Crystal record: Ba5SrTe2Se4 (C2/m)

Ba5SrTe2Se4 was built from Ba3SSe2 (P-3m1) by replacing 16.7% of the Ba by Sr in an ordered pattern, then replacing S by Te.

Structure relaxed by HSE06 in our DFT code. Also run on that structure: r2SCAN+D4 (VASP). Relaxed separately: r2SCAN (our DFT code) and the machine-learned potential SevenNet-l3i5.

Computing times, on virtual CPUs of a shared AMD EPYC server
Method | k-points | One run
HSE06 (our DFT code) | 4×2×4 | 50 s on 4 CPUs
r2SCAN (our DFT code) | 6×4×6 | 1.9 min on 2 CPUs
r2SCAN+D4 (VASP) | 6×4×6 | not given
SevenNet-l3i5 | n/a | under 1 s on 1 CPU
One run is the wall time to compute the 12-atom cell from scratch, at fixed geometry with those k-points, plus any analysis of its bands, orbitals and charges, which differs between methods. Semilocal runs correct the energies, forces and stresses of HSE06 (our DFT code) for a coarse k-mesh, and a single run's time leaves them out.

Spin-orbit coupling is left out of the properties listed below, though the crystal holds Te. The HSE06 k-mesh is coarse, which can put its gap about 0.05 eV off.

Property | Method and value
Band gap (eV) | HSE06 gives 2.44, r2SCAN gives 2.07, r2SCAN+D4 gives 2.06
Formation energy (eV/atom) | HSE06 gives −2.185, r2SCAN gives −2.274, SevenNet-l3i5 gives −1.969
Volume per atom (Å³) | HSE06 gives 37.78, r2SCAN gives 38.00, SevenNet-l3i5 gives 38.41
Bulk modulus (GPa) | SevenNet-l3i5 gives 32
Harmonic-mean hole mass (m_e) | r2SCAN gives 0.57
Shear modulus (GPa) | SevenNet-l3i5 gives 15
Debye temperature from elasticity (K) | SevenNet-l3i5 gives 171

In HSE06 the gap is indirect. The hybrid DSH in our DFT code has no result, as it needs a permittivity, and no sound one was reached.

At 0 K, HSE06 finds no imaginary vibration at the zone centre.

The crystal is monoclinic, C2/m (No. 12), with a = 24.716 Å, b = 4.737 Å, c = 8.209 Å, β = 109.4°. Its sites are Te 4i (0.2510, 0, 0.254); Se 4i (0.5765, 0, 0.236), 4i (0.0784, 0, 0.752); Sr 2a (0, 0, 0); Ba 2d (0, 1/2, 1/2), 4i (0.1580, 0, 0.490), 4i (0.3406, 0, 0.006). Sr has 6 Se at 3.24 Å.